Relaxed structures: Ta4CN3

In Ta4CN3, every Ta atom was replaced by V or Nb. Each began in the structure of Ta4CN3, and the atoms and the lattice relaxed within its symmetry.

Ta4CN3 (Pmm2), relaxed in r2SCAN (our DFT code):
{"group": "Pmm2", "cell": {"a": 2.874, "b": 5.926, "c": 5.131}, "sites": [["C", "1b", 0, 0.5, 0.1666], ["N", "1a", 0, 0, 0.1694], ["N", "2g", 0, 0.2468, 0.6653], ["Ta", "1c", 0.5, 0, 0.4985], ["Ta", "1d", 0.5, 0.5, 0.4989], ["Ta", "2h", 0.5, 0.2509, 0.0013]]}

Ta4CN3 (Pmm2), relaxed in PBEsol (our DFT code):
{"group": "Pmm2", "cell": {"a": 2.861, "b": 5.898, "c": 5.104}, "sites": [["C", "1b", 0, 0.5, 0.1666], ["N", "1a", 0, 0, 0.1693], ["N", "2g", 0, 0.2471, 0.6652], ["Ta", "1c", 0.5, 0, 0.4988], ["Ta", "1d", 0.5, 0.5, 0.4994], ["Ta", "2h", 0.5, 0.2506, 0.0011]]}

Ta4CN3 (Pmm2), relaxed in mBEEF (VASP):
{"group": "Pmm2", "cell": {"a": 2.855, "b": 5.888, "c": 5.097}, "sites": [["C", "1b", 0, 0.5, 0.1666], ["N", "1a", 0, 0, 0.1697], ["N", "2g", 0, 0.2469, 0.665], ["Ta", "1c", 0.5, 0, 0.4987], ["Ta", "1d", 0.5, 0.5, 0.4986], ["Ta", "2h", 0.5, 0.2511, 0.0015]]}

Ta4CN3 (Pmm2), relaxed in LAK (VASP):
{"group": "Pmm2", "cell": {"a": 2.905, "b": 5.974, "c": 5.176}, "sites": [["C", "1b", 0, 0.5, 0.1666], ["N", "1a", 0, 0, 0.1697], ["N", "2g", 0, 0.2465, 0.6653], ["Ta", "1c", 0.5, 0, 0.4982], ["Ta", "1d", 0.5, 0.5, 0.4978], ["Ta", "2h", 0.5, 0.2517, 0.0019]]}

V4CN3 (Pmm2), relaxed in PBEsol (our DFT code):
{"group": "Pmm2", "cell": {"a": 2.621, "b": 5.473, "c": 4.735}, "sites": [["C", "1b", 0, 0.5, 0.1666], ["N", "1a", 0, 0, 0.1678], ["N", "2g", 0, 0.2486, 0.666], ["V", "1c", 0.5, 0, 0.4986], ["V", "1d", 0.5, 0.5, 0.5021], ["V", "2h", 0.5, 0.2484, 0.9998]]}

V4CN3 (Pmm2), relaxed in mBEEF (VASP):
{"group": "Pmm2", "cell": {"a": 2.631, "b": 5.52, "c": 4.754}, "sites": [["C", "1b", 0, 0.5, 0.1663], ["N", "1a", 0, 0, 0.1666], ["N", "2g", 0, 0.248, 0.6653], ["V", "1c", 0.5, 0, 0.4967], ["V", "1d", 0.5, 0.5, 0.5032], ["V", "2h", 0.5, 0.2477, 0.0016]]}

V4CN3 (Pmm2), relaxed in LAK (VASP):
{"group": "Pmm2", "cell": {"a": 2.661, "b": 5.56, "c": 4.814}, "sites": [["C", "1b", 0, 0.5, 0.1664], ["N", "1a", 0, 0, 0.1678], ["N", "2g", 0, 0.2484, 0.6662], ["V", "1c", 0.5, 0, 0.4987], ["V", "1d", 0.5, 0.5, 0.5001], ["V", "2h", 0.5, 0.2492, 0.0006]]}

Nb4CN3 (Pmm2), relaxed in r2SCAN (our DFT code):
{"group": "Pmm2", "cell": {"a": 2.864, "b": 5.963, "c": 5.154}, "sites": [["C", "1b", 0, 0.5, 0.1662], ["N", "1a", 0, 0, 0.1697], ["N", "2g", 0, 0.2474, 0.665], ["Nb", "1c", 0.5, 0, 0.499], ["Nb", "1d", 0.5, 0.5, 0.5001], ["Nb", "2h", 0.5, 0.2499, 0.0008]]}

Nb4CN3 (Pmm2), relaxed in PBEsol (our DFT code):
{"group": "Pmm2", "cell": {"a": 2.847, "b": 5.921, "c": 5.118}, "sites": [["C", "1b", 0, 0.5, 0.1663], ["N", "1a", 0, 0, 0.1696], ["N", "2g", 0, 0.2477, 0.665], ["Nb", "1c", 0.5, 0, 0.4991], ["Nb", "1d", 0.5, 0.5, 0.5005], ["Nb", "2h", 0.5, 0.2496, 0.0005]]}

Nb4CN3 (Pmm2), relaxed in mBEEF (VASP):
{"group": "Pmm2", "cell": {"a": 2.846, "b": 5.933, "c": 5.127}, "sites": [["C", "1b", 0, 0.5, 0.1662], ["N", "1a", 0, 0, 0.1699], ["N", "2g", 0, 0.2475, 0.6649], ["Nb", "1c", 0.5, 0, 0.499], ["Nb", "1d", 0.5, 0.5, 0.4997], ["Nb", "2h", 0.5, 0.2502, 0.001]]}

Nb4CN3 (Pmm2), relaxed in LAK (VASP):
{"group": "Pmm2", "cell": {"a": 2.915, "b": 6.055, "c": 5.238}, "sites": [["C", "1b", 0, 0.5, 0.1663], ["N", "1a", 0, 0, 0.1697], ["N", "2g", 0, 0.2473, 0.6651], ["Nb", "1c", 0.5, 0, 0.4987], ["Nb", "1d", 0.5, 0.5, 0.4989], ["Nb", "2h", 0.5, 0.2509, 0.0014]]}

V4CN3 (Pmm2), held on the lattice of Ta4CN3, relaxed in r2SCAN (our DFT code):
{"group": "Pmm2", "cell": {"a": 2.874, "b": 5.926, "c": 5.13}, "sites": [["C", "1b", 0, 0.5, 0.1666], ["N", "1a", 0, 0, 0.1696], ["N", "2g", 0, 0.2483, 0.6651], ["V", "1c", 0.5, 0, 0.4967], ["V", "1d", 0.5, 0.5, 0.4985], ["V", "2h", 0.5, 0.2505, 0.0025]]}

V4CN3 (Pmm2), held on the lattice of Ta4CN3, relaxed in PBEsol (our DFT code):
{"group": "Pmm2", "cell": {"a": 2.861, "b": 5.898, "c": 5.104}, "sites": [["C", "1b", 0, 0.5, 0.1665], ["N", "1a", 0, 0, 0.1694], ["N", "2g", 0, 0.2485, 0.6654], ["V", "1c", 0.5, 0, 0.4978], ["V", "1d", 0.5, 0.5, 0.4996], ["V", "2h", 0.5, 0.2496, 0.0014]]}

V4CN3 (Pmm2), held on the lattice of Ta4CN3, relaxed in mBEEF (VASP):
{"group": "Pmm2", "cell": {"a": 2.855, "b": 5.888, "c": 5.097}, "sites": [["C", "1b", 0, 0.5, 0.1671], ["N", "1a", 0, 0, 0.1688], ["N", "2g", 0, 0.2478, 0.6659], ["V", "1c", 0.5, 0, 0.4989], ["V", "1d", 0.5, 0.5, 0.4973], ["V", "2h", 0.5, 0.2485, 0.0013]]}

V4CN3 (Pmm2), held on the lattice of Ta4CN3, relaxed in LAK (VASP):
{"group": "Pmm2", "cell": {"a": 2.905, "b": 5.974, "c": 5.176}, "sites": [["C", "1b", 0, 0.5, 0.1659], ["N", "1a", 0, 0, 0.1732], ["N", "2g", 0, 0.2494, 0.6657], ["V", "1c", 0.5, 0, 0.4937], ["V", "1d", 0.5, 0.5, 0.498], ["V", "2h", 0.5, 0.2571, 0.0022]]}
